Computed properties of NaSr2Pb2B3N6 (Fmmm)

This crystal was built from NaSr4B3N6 (Im-3m) by replacing 50% of the Sr by Pb in an ordered pattern.

Method
We optimised the atoms and lattice with plane-wave r2SCAN in our DFT code, keeping the symmetry. For comparison we relaxed it with the hybrid HSE06 (our DFT code) and PBEsol (our DFT code).

Computing times, on virtual CPUs of a shared AMD EPYC server
Method | k-points | One run
r2SCAN (our DFT code) | 6×6×6 | 1.7 min on 1 CPU
PBEsol (our DFT code) | 6×6×6 | 56 s on 1 CPU
SCAN (VASP) | 6×6×6 | not given
mTASK (VASP) | 6×6×6 | not given
HSE06 (our DFT code) | 6×6×6 | 84 s on 6 CPUs
HISS (our DFT code) | 6×6×6 | 52 s on 6 CPUs
One run is the wall time to compute the 14-atom cell from scratch, at fixed geometry with those k-points, plus any analysis of its bands, orbitals and charges, which differs between methods.

A machine-learned potential finds that this structure, once disturbed, distorts and gains at least 15 meV per atom. Spin-orbit coupling is left out of the properties listed below, though the crystal holds Pb.

Structure
The crystal is orthorhombic (Fmmm). Its primitive cell in POSCAR format:
NaSr2Pb2B3N6
1.0
-3.7815 3.793 3.793
3.7815 -3.7583 3.7583
3.7815 3.7583 -3.7583
B N Na Pb Sr
3 6 1 2 2
Direct
0 0.5 0.5
0.5 0 0.5
0.5 0.5 0
0 0.3227 0.3227
0 0.6773 0.6773
0.3144 0.9916 0.3229
0.6856 0.0084 0.6771
0.3144 0.3229 0.9916
0.6856 0.6771 0.0084
0 0 0
0.5 0.5 0.5
0.5 0 0
0 0 0.5
0 0.5 0

Properties
Property | Method and value
Band gap (eV) | r2SCAN gives 1.09, HSE06 gives 1.43, PBEsol gives 0.80
Formation energy (eV/atom) | r2SCAN gives −0.723, HSE06 gives −0.555, PBEsol gives −0.609
Volume per atom (Å³) | r2SCAN gives 15.40, HSE06 gives 15.41, PBEsol gives 15.10
Bulk modulus (GPa) | r2SCAN gives 81, HSE06 gives 79, PBEsol gives 81

In r2SCAN the gap is indirect; the valence edge is mainly N p.

Stability
At 0 K, PBEsol finds it unstable, with imaginary vibration at the zone centre (down to 152i cm⁻¹).